Relaxed structures: Mo2S3Te

One point defect at a time was put into Mo2S3Te: S vacancy (site 3 of 3); S interstitial. The perfect cell has 24 atoms. Its lattice was held, and the atoms relaxed.

Mo2S3Te (P3m1), relaxed in r2SCAN+D3(BJ) (VASP):
{"group": "P3m1", "cell": {"a": 3.254, "c": 12.753}, "sites": [["Mo", "1b", "1/3", "2/3", 0.2575], ["Mo", "1c", "2/3", "1/3", 0.731], ["S", "1b", "1/3", "2/3", 0.6137], ["S", "1c", "2/3", "1/3", 0.1378], ["S", "1c", "2/3", "1/3", 0.3775], ["Te", "1b", "1/3", "2/3", 0.8826]]}

Mo2S3Te (P3m1), relaxed in LDA (CP2K):
{"group": "P3m1", "cell": {"a": 3.222, "c": 12.447}, "sites": [["Mo", "1b", "1/3", "2/3", 0.7417], ["Mo", "1c", "2/3", "1/3", 0.2707], ["S", "1b", "1/3", "2/3", 0.3904], ["S", "1c", "2/3", "1/3", 0.6187], ["S", "1c", "2/3", "1/3", 0.8641], ["Te", "1b", "1/3", "2/3", 0.1143]]}

A neutral S vacancy (site 3 of 3) in Mo2S3Te (P3m1), 24-atom cell, relaxed in r2SCAN+D3(BJ) (VASP):
{"group": "P3m1", "cell": {"a": 6.508, "c": 12.753}, "sites": [["Mo", "1a", 0, 0, 0.7419], ["Mo", "1c", "2/3", "1/3", 0.2709], ["Mo", "3d", 0.1635, 0.327, 0.2693], ["Mo", "3d", 0.5, 0.0001, 0.7414], ["S", "1c", "2/3", "1/3", 0.6214], ["S", "1c", "2/3", "1/3", 0.8611], ["S", "3d", 0.1663, 0.3327, 0.6217], ["S", "3d", 0.1668, 0.3336, 0.8614], ["S", "3d", 0.5003, 0.0007, 0.3859], ["Te", "1a", 0, 0, 0.1184], ["Te", "3d", 0.0034, 0.5017, 0.12]]}

A neutral S vacancy (site 3 of 3) in Mo2S3Te (P3m1), 24-atom cell, relaxed in rev-vdW-DF2 (VASP):
{"group": "P3m1", "cell": {"a": 6.51, "c": 12.74}, "sites": [["Mo", "1a", 0, 0, 0.7424], ["Mo", "1c", "2/3", "1/3", 0.2709], ["Mo", "3d", 0.1635, 0.327, 0.2691], ["Mo", "3d", 0.5, 0.0001, 0.7419], ["S", "1c", "2/3", "1/3", 0.6207], ["S", "1c", "2/3", "1/3", 0.8627], ["S", "3d", 0.1663, 0.3327, 0.621], ["S", "3d", 0.1668, 0.3337, 0.8631], ["S", "3d", 0.5002, 0.0004, 0.3868], ["Te", "1a", 0, 0, 0.1161], ["Te", "3d", 0.003, 0.5015, 0.1181]]}

A neutral S vacancy (site 3 of 3) in Mo2S3Te (P3m1), 24-atom cell, relaxed in LDA (CP2K):
{"group": "P3m1", "cell": {"a": 6.443, "c": 12.447}, "sites": [["Mo", "1a", 0, 0, 0.7414], ["Mo", "1c", "2/3", "1/3", 0.2727], ["Mo", "3d", 0.1638, 0.3275, 0.2709], ["Mo", "3d", 0.5001, 0.0001, 0.7411], ["S", "1c", "2/3", "1/3", 0.6179], ["S", "1c", "2/3", "1/3", 0.8634], ["S", "3d", 0.1666, 0.3331, 0.6184], ["S", "3d", 0.1668, 0.3335, 0.8638], ["S", "3d", 0.5002, 0.0004, 0.3898], ["Te", "1a", 0, 0, 0.1151], ["Te", "3d", 0.0029, 0.5014, 0.1168]]}

A neutral S interstitial in Mo2S3Te (P3m1), 24-atom cell, relaxed in r2SCAN+D3(BJ) (VASP):
25
Lattice="6.5078 0 0 -3.2539 5.6359 0 0 0 12.7529" pbc="T T T"
Te 0.022 1.925 0.176
Te 3.273 1.902 1.76
Te -1.589 4.752 1.76
Te 1.628 4.752 1.76
S 0.019 1.923 2.467
Mo 3.273 3.802 3.672
Mo 1.671 0.969 3.768
Mo 4.875 0.969 3.768
Mo 0.019 3.831 3.768
S 3.273 1.953 5.211
S -1.633 4.726 5.211
S 1.672 4.726 5.211
S 0.019 1.923 5.271
S 1.638 0.985 7.786
S 4.903 0.985 7.786
S 0.017 3.794 7.786
S 3.27 3.8 7.785
Mo 0.016 1.922 9.313
Mo 3.271 1.924 9.289
Mo -1.613 4.738 9.288
Mo 1.645 4.739 9.289
S 1.693 0.954 10.786
S 4.849 0.954 10.787
S 3.27 3.8 10.849
S 0.016 3.857 10.786

A neutral S interstitial in Mo2S3Te (P3m1), 24-atom cell, relaxed in rev-vdW-DF2 (VASP):
25
Lattice="6.5102 0 0 -3.2551 5.638 0 0 0 12.7403" pbc="T T T"
Te 0.017 1.923 0.161
Te 3.272 1.902 1.735
Te -1.593 4.752 1.735
Te 1.627 4.752 1.735
S 0.017 1.923 2.472
Mo 3.272 3.802 3.672
Mo 1.676 0.965 3.77
Mo 4.869 0.965 3.77
Mo 0.017 3.838 3.77
S 3.272 1.955 5.228
S -1.638 4.726 5.228
S 1.673 4.726 5.228
S 0.017 1.923 5.28
S 1.64 0.988 7.763
S 4.908 0.988 7.763
S 0.019 3.795 7.763
S 3.274 3.803 7.759
Mo 0.019 1.924 9.306
Mo 3.274 1.927 9.277
Mo -1.611 4.741 9.277
Mo 1.649 4.741 9.277
S 1.701 0.953 10.786
S 4.847 0.953 10.786
S 0.019 3.866 10.786
S 3.274 3.803 10.852

A neutral S interstitial in Mo2S3Te (P3m1), 24-atom cell, relaxed in LDA (CP2K):
25
Lattice="6.4432 0 0 -3.2216 5.58 0 0 0 12.4474" pbc="T T T"
Te 0.018 1.903 0.146
Te 3.24 1.884 1.667
Te -1.575 4.704 1.667
Te 1.612 4.704 1.667
S 0.019 1.904 2.433
Mo 3.24 3.764 3.596
Mo 1.661 0.955 3.699
Mo 4.819 0.955 3.699
Mo 0.019 3.801 3.699
S 3.24 1.941 5.132
S -1.624 4.675 5.132
S 1.662 4.675 5.132
S 0.019 1.904 5.192
S 1.621 0.977 7.559
S 4.857 0.977 7.559
S 0.017 3.755 7.559
S 3.238 3.763 7.555
Mo 0.017 1.903 9.086
Mo 3.239 1.906 9.057
Mo -1.597 4.691 9.056
Mo 1.631 4.691 9.057
S 1.685 0.939 10.549
S 4.792 0.94 10.549
S 0.017 3.83 10.549
S 3.239 3.763 10.618
